Relaxed structures from a DFT study of interstitial C in CdS (P63mc)

They can include metastable forms and reference structures, such as a clean host or a free molecule. Learned potentials proposed many of the starting structures, and made any amorphous part.

A periodic cell (CCd48S48, atomic moments summing to 1.1 μB), relaxed in r2SCAN+rVV10:
97
Lattice="0 0 13.4722 12.4308 7.1769 0 0 14.3539 0" pbc="T T T"
Cd 2.074 5.955 0.039
Cd 6.181 5.978 0.007
Cd 10.333 5.982 0.025
Cd 12.395 9.538 0.011
Cd 4.134 9.582 0.01
Cd 8.264 9.575 0.039
Cd 2.058 13.143 0.039
Cd 6.192 13.158 0.032
S 10.37 13.123 2.439
S 8.151 16.809 2.357
S 4.096 2.395 2.523
S 6.191 6.003 2.534
S 0.025 9.58 2.465
S 4.123 9.592 2.537
S 12.402 9.558 2.539
S 2.072 5.984 2.564
S 8.28 9.601 2.567
S 2.051 13.139 2.566
S 6.217 13.165 2.563
S 10.351 20.325 2.555
Cd 10.298 15.586 2.886
Cd 8.263 4.777 3.346
Cd 2.043 1.19 3.359
Cd 4.146 4.777 3.377
Cd 2.062 8.378 3.374
Cd 6.197 8.397 3.352
Cd 10.337 8.371 3.379
Cd 4.139 11.971 3.389
Cd 8.313 12.005 3.405
Cd 12.424 11.961 3.35
Cd 6.181 15.567 3.353
Cd 12.409 19.114 3.395
S 9.596 15.688 5.357
S 0.062 4.694 5.878
S 4.151 4.775 5.907
S 8.229 4.891 5.882
S 10.325 8.329 5.911
S 2.156 8.377 5.897
S 6.226 8.44 5.884
S 4.175 11.988 5.917
S 8.393 12.017 5.942
S 1.982 15.467 5.889
S 6.012 15.556 5.882
S 12.417 19.013 5.926
C 10.819 15.265 6.402
Cd 3.959 2.395 6.749
Cd 2.074 5.988 6.692
Cd 6.161 6.077 6.736
Cd 8.301 9.611 6.728
Cd 2.049 13.081 6.731
Cd 6.281 13.18 6.709
Cd 10.382 20.281 6.732
Cd 0.063 9.448 6.834
Cd 12.382 9.505 6.753
Cd 4.176 9.614 6.758
Cd 7.891 16.95 6.808
Cd 10.532 13.092 6.88
S 2.059 5.987 9.24
S 6.209 13.145 9.25
S 4.107 2.404 9.278
S 6.194 5.991 9.268
S 12.425 9.541 9.288
S 4.162 9.578 9.29
S 8.283 9.551 9.268
S 2.079 13.154 9.268
S 8.273 16.742 9.269
S 10.366 20.334 9.264
S 0.05 9.6 9.374
S 10.357 13.081 9.402
Cd 10.39 15.524 10.03
Cd 0.05 4.746 10.141
Cd 4.121 4.803 10.099
Cd 8.281 4.805 10.065
Cd 2.111 8.359 10.118
Cd 6.223 8.375 10.13
Cd 10.348 8.367 10.118
Cd 8.235 11.923 10.129
Cd 0.006 12.001 10.13
Cd 4.142 11.969 10.115
Cd 2.063 15.53 10.123
Cd 6.178 15.531 10.064
S 4.128 4.767 12.636
S 8.263 4.836 12.598
S 6.144 15.519 12.595
S 10.332 15.563 12.609
S 0.016 4.757 12.666
S 2.088 8.34 12.657
S 6.202 8.379 12.661
S 10.32 8.369 12.654
S 4.125 11.969 12.652
S 8.238 11.952 12.656
S 2.035 15.525 12.657
S 12.411 19.165 12.66
Cd 8.208 16.774 13.295
Cd 0.017 9.572 13.382
Cd 10.344 13.146 13.362
Cd 4.1 2.379 13.467

A periodic cell (CCd48S48, charge -1, atomic moments summing to 0.5 μB), relaxed in r2SCAN+rVV10:
97
Lattice="0 0 13.4722 12.4308 7.1769 0 0 14.3539 0" pbc="T T T"
Cd 2.083 6.01 0.004
Cd 4.153 9.603 0.041
Cd 10.363 13.215 0.046
Cd 4.132 2.403 0.054
Cd 10.405 20.338 0.238
C 10.861 20.054 2.309
S 2.048 5.969 2.534
S 6.07 5.991 2.473
S 0.11 9.44 2.489
S 12.404 9.575 2.514
S 8.221 9.729 2.48
S 2.233 13.159 2.508
S 6.22 13.222 2.52
S 8.296 16.806 2.53
S 4.114 2.391 2.585
S 4.2 9.564 2.57
S 10.359 13.217 2.579
Cd 0.12 11.889 3.197
Cd 6.298 8.346 3.348
Cd 4.069 4.773 3.401
Cd 2.16 8.332 3.401
Cd 4.233 11.948 3.398
Cd 12.414 11.969 3.355
Cd 8.266 12.075 3.393
Cd 2.021 15.508 3.362
Cd 6.226 15.591 3.353
Cd 10.399 15.646 3.36
S 9.818 6.328 3.544
Cd 7.903 4.689 3.585
Cd 10.275 8.804 3.583
S 0.077 11.932 5.782
S 2.072 1.227 5.901
S 0.011 4.828 5.895
S 4.114 4.809 5.933
S 2.095 8.389 5.927
S 6.249 8.379 5.891
S 4.158 11.975 5.925
S 8.268 12.015 5.925
S 6.205 15.552 5.894
S 10.367 15.578 5.9
S 8.124 4.696 6.106
S 10.379 8.6 6.104
Cd 10.345 6.019 6.25
Cd 4.155 2.409 6.741
Cd 0.008 9.61 6.734
Cd 4.176 9.579 6.726
Cd 2.049 13.175 6.704
Cd 10.368 13.18 6.731
Cd 2.057 6.015 6.773
Cd 6.139 6.032 6.848
Cd 8.224 9.649 6.835
Cd 6.194 13.187 6.782
Cd 8.279 16.657 6.831
Cd 0.091 2.484 6.851
S 10.381 6.002 8.972
S 2.085 13.188 9.244
S 4.16 2.413 9.282
S 2.071 6.004 9.308
S 0.02 9.595 9.265
S 4.165 9.6 9.264
S 6.226 13.199 9.311
S 10.376 13.193 9.273
S 0.033 2.427 9.367
S 6.21 6.028 9.364
S 8.277 9.604 9.356
S 8.307 16.759 9.354
Cd 8.393 4.867 10.017
Cd 10.368 8.292 10.018
Cd 12.377 19.21 10.02
Cd 4.138 4.796 10.133
Cd 2.093 8.413 10.107
Cd 4.135 11.988 10.101
Cd 8.31 12.011 10.129
Cd 2.104 15.553 10.142
Cd 10.397 15.577 10.136
Cd 6.207 8.419 10.176
Cd 12.428 12.001 10.161
Cd 6.223 15.591 10.166
S 0.013 11.988 12.546
S 8.357 4.864 12.571
S 10.35 8.315 12.577
S 2.105 8.393 12.643
S 4.157 11.979 12.639
S 2.069 1.216 12.678
S 4.142 4.785 12.668
S 6.224 8.4 12.701
S 8.31 12.008 12.662
S 12.421 11.986 12.696
S 6.23 15.599 12.699
S 10.371 15.594 12.672
Cd 6.261 5.964 13.402
Cd 0.033 9.64 13.444
Cd 8.348 9.585 13.411
Cd 12.367 9.551 13.432
Cd 8.312 16.859 13.446
Cd 2.047 13.152 13.463
Cd 6.218 13.18 13.463

A periodic cell (CCd48S48, charge +1, atomic moments summing to 0.6 μB), relaxed in r2SCAN+rVV10:
97
Lattice="0 0 13.4722 12.4308 7.1769 0 0 14.3539 0" pbc="T T T"
Cd 12.403 9.45 0.062
Cd 10.524 20.207 0.089
Cd 7.775 9.899 0.213
S 2.071 5.968 2.496
S 6.2 5.968 2.502
S 4.122 9.567 2.491
S 2.066 13.148 2.489
S 6.198 13.149 2.494
S 10.352 13.158 2.506
S 4.141 16.741 2.504
S 8.275 16.724 2.498
S 12.42 16.724 2.507
S 8.278 9.561 2.608
S 12.424 9.566 2.584
S 10.356 20.316 2.595
Cd 4.131 4.772 3.349
Cd 6.155 8.34 3.349
Cd 2.064 8.355 3.337
Cd 0.03 11.927 3.346
Cd 4.13 11.955 3.333
Cd 12.428 11.988 3.339
Cd 2.092 15.529 3.333
Cd 6.205 15.54 3.345
Cd 8.247 19.102 3.331
Cd 10.385 8.349 3.42
Cd 8.278 12.008 3.358
Cd 10.345 15.548 3.351
S 4.122 4.775 5.883
S 8.236 4.757 5.864
S 6.142 8.331 5.872
S 2.051 8.35 5.869
S 0.021 11.929 5.872
S 4.135 11.942 5.865
S 8.267 12.007 5.878
S 12.406 11.985 5.87
S 2.078 15.521 5.863
S 6.195 15.545 5.876
S 10.328 15.546 5.883
S 10.335 8.357 5.979
Cd 0.052 2.424 6.639
Cd 8.18 9.602 6.567
Cd 10.342 20.227 6.633
Cd 4.128 2.387 6.704
Cd 2.058 5.969 6.719
Cd 6.189 5.951 6.743
Cd 4.096 9.565 6.715
Cd 2.076 13.141 6.706
Cd 6.174 13.165 6.716
Cd 10.348 13.166 6.734
Cd 8.26 16.731 6.726
Cd 12.413 16.713 6.698
S 8.182 9.612 9.131
S 0.047 2.418 9.207
S 4.121 2.391 9.239
S 4.11 9.565 9.25
S 2.073 13.152 9.238
S 6.193 13.165 9.249
S 12.408 16.727 9.231
S 10.357 20.257 9.197
S 2.049 5.956 9.255
S 6.214 5.975 9.278
Cd 10.34 8.375 9.258
S 10.348 13.151 9.267
S 8.273 16.765 9.261
Cd 4.127 4.773 10.077
Cd 8.274 4.788 10.134
Cd 2.042 8.352 10.056
Cd 6.174 8.367 10.068
Cd 0.024 11.937 10.051
Cd 4.136 11.954 10.078
Cd 8.267 11.972 10.053
Cd 12.408 11.968 10.116
Cd 2.079 15.525 10.09
Cd 6.198 15.561 10.057
Cd 10.335 15.554 10.074
S 9.452 8.419 12.01
S 4.156 4.801 12.609
S 2.006 8.288 12.59
S 6.114 8.373 12.62
S 12.389 11.836 12.647
S 0.083 11.882 12.586
S 4.17 11.935 12.611
S 8.251 12.059 12.597
S 2.066 15.536 12.621
S 10.328 15.53 12.607
S 6.192 15.615 12.591
S 8.367 19.178 12.664
C 10.707 8.079 12.923
Cd 4.117 2.422 13.447
Cd 2.036 5.899 13.437
Cd 6.245 5.963 13.448
Cd 4 9.546 13.435
Cd 2.112 13.143 13.43
Cd 6.166 13.26 13.437
Cd 8.279 16.764 13.438
Cd 10.387 13.153 13.454
Cd 12.405 16.68 13.452

A periodic cell (CCd48S48, charge +3, atomic moments summing to 0.5 μB), relaxed in r2SCAN+rVV10:
97
Lattice="0 0 13.4722 12.4308 7.1769 0 0 14.3539 0" pbc="T T T"
S 0.015 1.758 2.443
S 1.535 13.482 2.447
C 0.016 14.359 2.371
S 10.929 20.658 2.445
S 2.114 5.92 2.482
S 6.263 6.046 2.482
S 0.013 9.408 2.464
S 4.085 9.575 2.484
S 8.16 9.659 2.461
S 10.336 13.103 2.475
S 6.19 13.22 2.474
S 8.369 16.748 2.475
S 4.303 16.833 2.462
Cd 4.207 4.845 3.388
Cd 2.105 8.301 3.385
Cd 6.159 8.399 3.385
Cd 8.246 12.026 3.382
Cd 10.349 15.481 3.388
Cd 6.306 15.568 3.387
Cd 7.908 18.912 3.55
Cd 2.424 1.398 3.57
Cd 0.005 5.236 3.553
Cd 10.038 8.57 3.568
Cd 0.018 11.579 3.572
Cd 4.545 11.745 3.552
S 4.167 4.781 5.898
S 2.062 8.348 5.896
S 6.206 8.388 5.896
S 8.267 11.965 5.894
S 10.362 15.525 5.898
S 6.232 15.556 5.897
S 10.333 8.385 5.997
S 0 11.924 6
S 12.428 11.941 5.953
S 4.13 11.969 5.953
S 2.102 15.562 5.995
S 8.302 19.135 5.955
Cd 0.004 2.376 6.789
Cd 2.106 5.968 6.761
Cd 6.208 6.01 6.761
Cd 4.121 9.54 6.756
Cd 8.236 9.603 6.798
Cd 10.326 13.148 6.777
Cd 2.059 13.16 6.791
Cd 6.227 13.18 6.779
Cd 8.305 16.713 6.782
Cd 12.426 16.675 6.8
Cd 4.204 16.768 6.8
Cd 10.367 20.336 6.79
S 0.003 2.383 9.295
S 2.072 5.963 9.271
S 6.233 5.982 9.271
S 0.005 9.546 9.3
S 4.135 9.575 9.267
S 8.273 9.576 9.297
S 10.366 13.143 9.283
S 2.07 13.158 9.296
S 6.205 13.155 9.285
S 4.163 16.753 9.299
S 8.297 16.752 9.288
S 10.367 20.332 9.295
Cd 0.008 4.78 10.098
Cd 4.157 4.799 10.074
Cd 8.288 4.788 10.101
Cd 2.086 8.352 10.076
Cd 6.196 8.371 10.073
Cd 10.345 8.378 10.077
Cd 0.003 11.939 10.08
Cd 4.141 11.952 10.098
Cd 8.283 11.97 10.085
Cd 6.229 15.546 10.086
Cd 10.356 15.534 10.085
Cd 2.09 15.556 10.08
S 2.1 1.214 12.623
S 4.162 4.799 12.611
S 2.082 8.351 12.612
S 6.199 8.376 12.61
S 10.332 8.38 12.621
S 0.011 11.93 12.624
S 8.283 11.971 12.619
S 10.362 15.536 12.619
S 6.232 15.552 12.62
S 0.007 4.767 12.653
S 8.304 4.793 12.657
S 4.133 11.964 12.654
Cd 12.426 9.548 13.325
Cd 2.067 13.171 13.33
Cd 10.384 20.335 13.332
Cd 4.177 2.416 13.379
Cd 2.085 5.97 13.394
Cd 6.221 5.992 13.394
Cd 0.011 9.531 13.38
Cd 4.136 9.563 13.397
Cd 8.256 9.581 13.376
Cd 6.217 13.163 13.382
Cd 10.36 13.151 13.383
Cd 8.3 16.742 13.382

A periodic cell (CCd24S24, charge +2), relaxed in r2SCAN+rVV10:
49
Lattice="8.2872 0 -6.7361 -4.1436 7.1769 -6.7361 4.1436 7.1769 6.7361" pbc="T T T"
Cd 4.202 4.826 -10.055
Cd 1.412 7.986 -9.696
S 4.15 4.786 -7.538
S 6.205 8.36 -7.499
S 2.021 8.331 -7.378
Cd 6.197 5.958 -6.681
Cd 4.141 9.555 -6.714
Cd 8.281 9.586 -6.709
Cd 6.234 13.134 -6.734
Cd 2.079 5.897 -6.633
S 7.506 2.054 -4.767
S 4.216 2.433 -4.263
S 6.305 5.961 -4.159
S -2.101 6.111 -4.223
S 4.172 9.542 -4.191
S 8.259 9.625 -4.184
S 6.235 13.138 -4.193
S 2.136 5.983 -4.129
S 0.068 9.631 -4.139
C 8.665 2.603 -3.899
Cd -0.022 4.92 -3.434
Cd 4.218 4.801 -3.325
Cd 2.12 8.375 -3.319
Cd 6.234 8.367 -3.333
Cd 4.165 11.887 -3.337
Cd 0.075 12.025 -3.323
Cd 8.428 4.973 -3.247
Cd -1.879 8.409 -3.234
Cd 0.042 2.383 -0.963
S 2.182 1.168 -0.941
S -0.021 4.843 -0.878
S 10.326 8.308 -0.947
S 4.17 4.774 -0.817
S 8.291 4.765 -0.78
S 2.061 8.39 -0.79
S 6.199 8.369 -0.799
S 0.007 11.967 -0.808
S 4.153 11.958 -0.803
Cd 2.094 5.974 -0.088
Cd 8.296 9.554 -0.097
Cd 6.211 5.984 0.016
Cd 4.133 9.57 0.03
Cd 2.074 13.158 -0.026
Cd 4.102 2.445 0.096
S 2.158 5.959 2.458
S 6.289 5.979 2.539
S 4.14 9.626 2.607
Cd 2.01 8.35 3.218
Cd 6.259 8.389 3.219

A periodic cell (CCd24S24, charge +2), relaxed in r2SCAN+rVV10:
49
Lattice="8.2872 0 -6.7361 -4.1436 7.1769 -6.7361 4.1436 7.1769 6.7361" pbc="T T T"
Cd 4.2 5.478 -9.955
S 4.159 4.773 -7.573
S 2.101 8.341 -7.608
S 6.241 8.347 -7.641
Cd 6.258 5.981 -6.776
Cd 4.172 9.545 -6.835
Cd 6.244 13.136 -6.779
Cd 4.162 2.381 -6.699
Cd 2.066 5.979 -6.731
C 8.366 9.608 -4.768
S 6.27 5.897 -4.251
S -1.956 5.998 -4.285
S 0.033 9.585 -4.297
S 4.143 9.623 -4.287
S 6.193 13.19 -4.252
S 4.19 2.386 -4.227
S 8.331 2.393 -4.206
S 2.135 5.989 -4.217
Cd 2.064 8.395 -3.476
Cd 2.154 1.194 -3.392
Cd 6.252 1.236 -3.39
Cd 4.165 4.743 -3.393
Cd -1.997 8.407 -3.448
Cd 0.077 4.825 -3.334
Cd 8.353 4.767 -3.342
Cd 4.166 11.974 -3.339
Cd 5.612 8.002 -3.208
S 8.193 9.552 -3.248
S 2.073 1.202 -0.876
S 4.189 4.781 -0.876
S 2.143 8.353 -0.935
S 0.018 11.992 -0.926
S 0.023 4.775 -0.831
S 8.323 4.778 -0.838
S 6.24 8.339 -0.824
S 10.383 8.384 -0.835
S 4.171 11.949 -0.836
Cd 0.058 9.57 -0.278
Cd 4.168 2.376 -0.092
Cd 2.113 5.971 -0.096
Cd 2.09 13.163 -0.097
Cd 0.046 2.404 0.015
Cd 6.25 5.92 0.015
Cd 4.152 9.569 -0.039
S 2.092 5.952 2.45
S 6.261 5.993 2.527
S 4.254 9.639 2.482
Cd 4.195 4.763 3.27
Cd 2.71 8.062 3.52

A periodic cell (CCd24S24, charge +4), relaxed in r2SCAN+rVV10:
49
Lattice="8.2872 0 -6.7361 -4.1436 7.1769 -6.7361 4.1436 7.1769 6.7361" pbc="T T T"
S 2.68 6.337 -11.006
S 5.657 6.331 -10.991
C 4.167 7.191 -11.035
S 4.173 8.911 -10.99
S 4.13 4.772 -7.545
S 2.07 8.365 -7.549
S 6.22 8.371 -7.549
Cd 2.067 5.975 -6.787
Cd 6.193 5.98 -6.793
Cd 4.142 9.556 -6.798
S 3.967 2.528 -4.26
S 6.174 5.942 -4.272
S 2.024 6.044 -4.267
S 8.285 9.35 -4.254
S 4.221 9.577 -4.277
S 0.239 9.686 -4.258
Cd 4.095 4.893 -3.359
Cd 6.163 8.305 -3.352
Cd 2.021 1.212 -3.349
Cd 2.201 8.362 -3.347
Cd 5.826 1.426 -3.205
Cd 8.245 5.279 -3.172
Cd -1.641 8.627 -3.196
Cd 8.305 11.514 -3.205
Cd 3.725 11.684 -3.153
Cd 0.441 4.562 -3.15
S 4.133 4.804 -0.859
S 6.186 8.347 -0.853
S 2.111 1.237 -0.817
S 8.27 4.793 -0.753
S 2.093 8.349 -0.848
S 10.299 8.377 -0.821
S 0.02 11.903 -0.82
S 0.005 4.78 -0.731
S 4.129 11.929 -0.732
Cd -0.027 2.347 -0.204
Cd 10.395 5.968 -0.226
Cd 2.052 13.192 -0.201
Cd 4.17 2.454 -0.021
Cd 2.108 5.998 0.018
Cd 6.159 5.99 0.01
Cd 0.047 9.511 -0.018
Cd 4.144 9.499 0.026
Cd 8.211 9.542 -0.024
S 2.098 5.91 2.543
S 6.27 6.043 2.535
S 4.089 9.571 2.551
Cd 4.203 4.856 3.383
Cd 2.105 8.298 3.38

A periodic cell (CCd48S48, charge +4), relaxed in r2SCAN+rVV10:
97
Lattice="0 0 13.4722 12.4308 7.1769 0 0 14.3539 0" pbc="T T T"
C 0.016 0.011 2.413
S 0.02 1.73 2.447
S 2.113 5.914 2.448
S 6.266 6.057 2.448
S 10.958 6.332 2.445
S 0.006 9.367 2.409
S 4.073 9.575 2.449
S 8.12 9.688 2.409
S 10.323 13.104 2.439
S 6.18 13.226 2.443
S 1.503 13.502 2.447
S 8.37 16.748 2.443
S 4.344 16.855 2.407
Cd 4.214 4.863 3.346
Cd 2.109 8.288 3.346
Cd 6.137 8.401 3.348
Cd 8.233 12.05 3.36
Cd 10.332 15.47 3.362
Cd 6.324 15.562 3.363
Cd 0.017 11.493 3.549
Cd 4.574 11.724 3.526
Cd 12.425 12.455 3.516
Cd 7.869 18.892 3.524
Cd 2.504 1.45 3.556
Cd 9.956 8.62 3.551
S 4.165 4.775 5.851
S 2.054 8.355 5.851
S 6.212 8.395 5.854
S 10.344 8.382 5.945
S 12.422 11.944 5.91
S 4.131 11.969 5.919
S 8.271 11.969 5.865
S 10.358 15.531 5.867
S 2.095 15.558 5.945
S 6.23 15.552 5.867
S 8.296 19.135 5.921
S 12.426 19.116 5.946
Cd 2.106 5.971 6.701
Cd 6.198 6.016 6.708
Cd 4.119 9.534 6.707
Cd 10.328 13.158 6.745
Cd 0.007 2.391 6.761
Cd 10.351 5.98 6.764
Cd 8.238 9.608 6.764
Cd 2.067 13.153 6.764
Cd 6.23 13.177 6.75
Cd 8.298 16.713 6.751
Cd 12.421 16.679 6.763
Cd 4.209 16.77 6.766
S 2.073 5.961 9.217
S 6.229 5.991 9.224
S 4.128 9.573 9.223
S 0.002 2.388 9.276
S 0.003 9.542 9.267
S 8.268 9.58 9.268
S 10.363 13.142 9.254
S 2.07 13.159 9.279
S 6.2 13.158 9.258
S 4.169 16.759 9.268
S 8.298 16.753 9.258
S 10.36 20.332 9.28
Cd 4.157 4.811 10.029
Cd 2.087 8.342 10.029
Cd 6.187 8.374 10.03
Cd 10.335 8.387 10.033
Cd 0.001 11.928 10.034
Cd 8.278 11.978 10.049
Cd 10.351 15.531 10.048
Cd 2.101 15.565 10.034
Cd 0.01 4.795 10.059
Cd 8.27 4.784 10.062
Cd 4.147 11.943 10.062
Cd 6.236 15.545 10.051
S 2.115 1.227 12.6
S 0.005 4.788 12.621
S 4.159 4.811 12.565
S 8.282 4.786 12.625
S 2.088 8.347 12.564
S 6.189 8.374 12.565
S 10.316 8.394 12.601
S 0.008 11.912 12.602
S 4.144 11.956 12.624
S 8.279 11.98 12.579
S 6.237 15.548 12.581
S 10.35 15.536 12.579
Cd 10.374 20.334 13.148
Cd 12.427 9.559 13.159
Cd 2.068 13.171 13.16
Cd 4.209 2.438 13.333
Cd 0.011 9.493 13.334
Cd 8.22 9.601 13.333
Cd 2.095 5.977 13.373
Cd 6.208 6.004 13.372
Cd 4.13 9.55 13.374
Cd 6.221 13.17 13.363
Cd 10.345 13.158 13.359
Cd 8.298 16.733 13.362

A periodic cell (CCd24S24, charge +4), relaxed in r2SCAN+rVV10:
49
Lattice="8.2872 0 -6.7361 -4.1436 7.1769 -6.7361 4.1436 7.1769 6.7361" pbc="T T T"
Cd 4.142 4.795 -10.117
Cd 2.113 8.336 -10.142
S 4.222 4.745 -7.591
S 2.271 8.284 -7.641
S 6.287 8.381 -7.649
Cd 2.146 5.927 -6.756
Cd 4.247 9.578 -6.735
Cd 8.226 9.68 -6.746
Cd 6.192 13.064 -6.733
Cd 7.88 2.153 -6.58
Cd 0.38 9.336 -6.588
Cd 5.829 6.261 -6.529
S 4.203 2.377 -4.216
S 8.308 2.41 -4.199
S -2.048 6.001 -4.152
S 2.118 6.06 -4.221
S 0.021 9.596 -4.196
S 4.194 9.601 -4.236
S 8.289 9.616 -4.245
S 6.25 13.159 -4.236
S 6.233 6.017 -4.11
Cd 0.071 4.81 -3.615
Cd 4.146 4.771 -3.588
Cd 8.33 4.801 -3.442
Cd -2.048 8.405 -3.43
Cd 2.14 8.45 -3.419
Cd 10.311 8.41 -3.414
Cd 6.252 8.454 -3.37
Cd 4.227 11.954 -3.373
C 2.059 3.592 -0.96
S 2.062 1.872 -0.923
S 0.565 4.445 -0.924
S 3.544 4.454 -0.917
S 8.282 4.722 -0.924
S 10.164 8.244 -0.914
S 2.049 8.61 -0.918
S -0.016 12.041 -0.934
S 6.16 8.37 -0.846
S 4.197 12.015 -0.848
Cd 4.166 9.625 -0.014
Cd 8.223 9.574 -0.012
Cd 2.056 6.446 0.13
Cd 6.694 6.207 0.178
Cd 2.066 12.677 0.165
S 2.097 6.008 2.524
S 4.106 9.578 2.519
S 6.272 5.998 2.602
Cd 6.215 8.431 3.115
Cd 4.168 4.814 3.28

A periodic cell (CCd48S48, charge +4), relaxed in r2SCAN+rVV10:
97
Lattice="0 0 13.4722 12.4308 7.1769 0 0 14.3539 0" pbc="T T T"
Cd 6.628 6.224 0.135
Cd 2.068 12.667 0.14
Cd 9.927 13.392 0.142
Cd 2.062 6.455 0.188
Cd 12 9.327 0.201
Cd 4.543 16.494 0.188
S 6.205 5.984 2.538
S 10.336 5.976 2.501
S 0.005 9.598 2.498
S 4.138 9.596 2.493
S 8.268 9.556 2.494
S 2.078 13.171 2.539
S 6.239 13.152 2.495
S 10.364 13.152 2.542
S 8.303 16.732 2.498
S 2.071 6.016 2.587
S 12.4 9.555 2.594
S 4.169 16.731 2.586
Cd 4.148 4.789 3.38
Cd 10.28 8.335 3.405
Cd 6.191 8.401 3.378
Cd 2.074 8.462 3.399
Cd 8.277 11.931 3.379
Cd 4.178 11.971 3.379
Cd 12.426 11.968 3.388
Cd 2.071 15.548 3.389
Cd 6.285 15.508 3.401
Cd 10.382 15.575 3.361
Cd 8.291 19.11 3.362
Cd 12.405 19.155 3.364
S 2.065 1.193 5.91
S 4.148 4.788 5.903
S 8.27 4.777 5.877
S 2.068 8.409 5.903
S 6.196 8.363 5.887
S 10.323 8.358 5.908
S 0 11.982 5.879
S 4.14 11.984 5.888
S 8.305 11.956 5.888
S 12.427 11.966 5.909
S 6.241 15.536 5.905
S 10.371 15.543 5.876
Cd 2.074 6.016 6.644
Cd 12.396 9.555 6.647
Cd 4.167 16.732 6.644
Cd 6.229 5.981 6.716
Cd 4.149 9.596 6.685
Cd 8.255 9.568 6.69
Cd 2.063 13.148 6.716
Cd 6.231 13.14 6.688
Cd 10.354 13.173 6.712
Cd 8.314 16.747 6.678
Cd 12.413 16.774 6.676
Cd 10.343 20.31 6.676
S 2.071 6.031 9.216
S 12.383 9.544 9.22
S 4.149 9.586 9.215
S 8.265 9.567 9.218
S 6.226 13.142 9.216
S 4.184 16.718 9.217
S 8.304 16.747 9.209
S 12.416 16.763 9.207
S 10.35 20.317 9.208
S 6.224 5.981 9.271
S 2.067 13.147 9.271
S 10.352 13.167 9.269
Cd 2.067 1.208 9.762
Cd 0.009 4.779 9.763
Cd 4.129 4.776 9.761
Cd 10.302 8.338 9.977
Cd 2.065 8.437 9.971
Cd 6.2 8.392 10.005
Cd 8.276 11.943 10.001
Cd 4.165 11.96 10.002
Cd 6.269 15.52 9.976
Cd 10.364 15.576 10.011
Cd 8.305 19.119 10.009
Cd 12.403 19.132 10.009
C 2.059 3.583 12.523
S 3.547 4.443 12.548
S 10.166 8.264 12.518
S 6.126 8.377 12.55
S 2.064 8.579 12.514
S 8.315 11.887 12.547
S 4.181 12.027 12.547
S 6.39 15.44 12.517
S 2.059 1.864 12.555
S 0.57 4.441 12.554
S 10.43 15.547 12.554
S 8.246 19.065 12.553
S 12.383 19.2 12.552
Cd 8.181 9.548 13.462
Cd 4.164 9.661 13.461
Cd 6.273 13.08 13.463
Cd 8.374 16.723 13.466
Cd 12.393 16.832 13.465
Cd 10.291 20.259 13.468

A periodic cell (CCd24S24, charge +4), relaxed in r2SCAN+rVV10:
49
Lattice="8.2872 0 -6.7361 -4.1436 7.1769 -6.7361 4.1436 7.1769 6.7361" pbc="T T T"
Cd 1.95 8.244 -10.095
S 4.15 4.787 -7.596
S 1.948 8.358 -7.618
S 6.116 8.402 -7.324
Cd 7.925 2.667 -7.031
Cd 6.165 13.104 -6.755
Cd 2.13 6.01 -6.743
Cd 6.133 5.978 -6.71
Cd 3.958 9.542 -6.695
Cd -0.014 9.558 -6.672
Cd 8.258 9.538 -6.572
C -2.949 7.871 -5.271
S 8.524 1.892 -4.488
S -2.383 6.457 -4.469
S 4.282 2.492 -4.301
S 6.156 13.136 -4.262
S 6.238 6.022 -4.21
S 2.196 6.105 -4.242
S 4.177 9.548 -4.202
S 0.134 9.625 -4.194
S 8.34 9.641 -4.09
Cd 4.208 4.836 -3.358
Cd 4.153 11.899 -3.396
Cd 0.484 4.648 -3.349
Cd 2.17 8.423 -3.253
Cd 6.24 8.421 -3.332
Cd 8.132 12 -3.328
Cd 8.326 5.244 -3.216
Cd -1.636 8.654 -2.885
S 4.041 4.68 -0.857
S -0.045 4.982 -0.946
S 10.279 8.289 -0.887
S 4.31 11.868 -0.867
S 8.248 4.713 -0.829
S 6.194 8.254 -0.781
S 2 8.391 -0.767
S -0.098 11.86 -0.835
Cd 2.129 12.694 -0.276
S 1.721 0.989 -0.152
Cd 4.128 9.489 -0.058
Cd 8.247 9.563 -0.129
Cd 6.133 5.833 -0.015
Cd 2.089 6.004 -0.017
S 6.24 5.937 2.547
S 2.13 5.975 2.49
S 4.155 9.582 2.524
Cd 6.332 8.381 2.628
Cd 2.097 8.357 3.327
Cd 4.158 4.837 3.395

A periodic cell (CCd24S24, atomic moments summing to 1.1 μB), relaxed in r2SCAN+rVV10:
49
Lattice="8.2872 0 -6.7361 -4.1436 7.1769 -6.7361 4.1436 7.1769 6.7361" pbc="T T T"
Cd 4.154 4.874 -10.066
S 6.107 8.348 -7.618
S 2.05 8.379 -7.599
S 4.146 4.812 -7.539
Cd 8.242 2.282 -6.76
Cd 4.218 2.41 -6.761
Cd 4.082 9.592 -6.793
Cd -2.044 5.968 -6.729
Cd 2.112 6.03 -6.68
Cd 6.229 5.982 -6.728
Cd -0.009 9.525 -6.726
Cd 7.893 9.727 -6.544
S 4.285 9.66 -4.291
S 4.165 2.422 -4.221
S 8.316 2.391 -4.227
S -2.039 5.992 -4.198
S 6.234 5.999 -4.197
S 2.09 6.055 -4.157
S 0.085 9.535 -4.196
S 6.25 13.214 -4.244
S 8.264 9.64 -4.065
Cd 2.084 1.226 -3.399
Cd 6.233 1.23 -3.39
Cd 0.038 4.778 -3.405
Cd 4.144 4.812 -3.394
Cd -2.019 8.391 -3.413
Cd 2.258 8.482 -3.356
Cd 4.198 12.013 -3.382
Cd 8.26 4.76 -3.339
Cd 6.218 8.368 -3.311
Cd 0.063 11.891 -3.312
C 2.595 8.675 -1.212
S 10.348 8.35 -0.959
S 2.066 1.179 -0.855
S -0.087 4.66 -0.868
S 4.205 12.071 -0.857
S 4.152 4.738 -0.843
S 8.244 4.807 -0.821
S 6.313 8.342 -0.801
S -0.011 11.982 -0.785
S 1.483 8.011 -0.158
Cd 4.261 9.636 -0.136
Cd 10.32 6.016 -0.042
Cd 6.173 5.974 0.053
Cd 2.022 5.532 0.156
S 4.183 9.59 2.426
S 6.221 5.985 2.575
S 2.105 5.882 2.652
Cd 2.112 8.368 3.195
